Relaxed structures: Si9C

In Si9C, one C atom in 4 was replaced by B or N. All runs used one cell of 40 atoms, in which the atoms and the lattice relaxed.

B substituting for C in Si9C (R3m), 1 in 4, relaxed in PBEsol:
{"group": "R3m", "cell": {"a": 7.382, "c": 46.06}, "sites": [["B", "3a", 0, 0, 0.5503], ["C", "9b", 0.0056, 0.5028, 0.5509], ["Si", "3a", 0, 0, 0.155], ["Si", "3a", 0, 0, 0.2059], ["Si", "3a", 0, 0, 0.3499], ["Si", "3a", 0, 0, 0.4006], ["Si", "3a", 0, 0, 0.5937], ["Si", "3a", 0, 0, 0.7504], ["Si", "3a", 0, 0, 0.8008], ["Si", "3a", 0, 0, 0.9453], ["Si", "3a", 0, 0, 0.9959], ["Si", "9b", 0.001, 0.5005, 0.7525], ["Si", "9b", 0.0017, 0.5008, 0.9461], ["Si", "9b", 0.0031, 0.5016, 0.9968], ["Si", "9b", 0.1667, 0.3335, 0.9255], ["Si", "9b", 0.1673, 0.3345, 0.6818], ["Si", "9b", 0.1676, 0.3353, 0.1368], ["Si", "9b", 0.168, 0.336, 0.7327], ["Si", "9b", 0.1693, 0.3386, 0.5394], ["Si", "9b", 0.1702, 0.3403, 0.4884]]}

N substituting for C in Si9C (R3m), 1 in 4, relaxed in PBEsol:
40
Lattice="7.495 0 0 3.7475 -6.4763 0.0393 -3.7475 2.2504 -15.1884" pbc="T T T"
Si 1.868 1.139 -14.679
Si -1.88 1.18 -14.689
Si 0.025 -2.109 -14.581
Si 3.711 -2.109 -14.581
Si 5.615 -3.18 -13.807
Si -0.017 0.084 -13.85
Si 3.753 0.084 -13.85
Si 1.868 -3.191 -13.669
Si 0.003 0.063 -11.499
Si 3.733 0.063 -11.499
Si 5.615 -3.162 -11.438
Si 1.868 -3.204 -11.349
Si 3.763 -4.271 -10.573
Si 7.468 -4.271 -10.573
Si 1.868 -1.01 -10.624
Si 5.615 -0.979 -10.634
Si 1.868 -1.005 -8.282
Si 5.615 -0.936 -8.281
Si 3.75 -4.253 -8.232
Si 7.481 -4.253 -8.232
Si 3.765 -2.069 -7.463
Si 7.466 -2.069 -7.463
Si 5.615 -5.333 -7.387
Si 1.868 -5.27 -7.307
Si 5.615 -5.385 -5.064
Si 3.783 -2.097 -5.137
Si 7.448 -2.097 -5.137
Si 9.363 -5.237 -4.929
Si 5.615 -3.223 -4.21
Si -0.017 0.037 -4.208
Si 3.753 0.037 -4.208
Si 1.868 -3.006 -4.112
N 1.868 -2.587 -2.486
C 5.615 -3.235 -2.327
C 0.1 -0.039 -2.328
C 3.636 -0.039 -2.328
Si 1.868 -1.01 -1.864
Si 5.615 -1.148 -1.836
Si 4.441 -4.77 -1.585
Si 6.79 -4.77 -1.585
